Relaxed structures: VNbO4

In VNbO4, every O atom was replaced by S or Se. Each began in the structure of VNbO4, and the atoms and the lattice relaxed within its symmetry.

VNbS4 (Cmmm), spin-polarized, unstable to distortion according to a learned potential, relaxed in PBE (VASP):
{"group": "Cmmm", "cell": {"a": 8.302, "b": 8.375, "c": 3.304}, "sites": [["Nb", "2c", 0, 0.5, 0.5], ["S", "4h", 0.1975, 0, 0.5], ["S", "4i", 0, 0.2889, 0], ["V", "2a", 0, 0, 0]]}
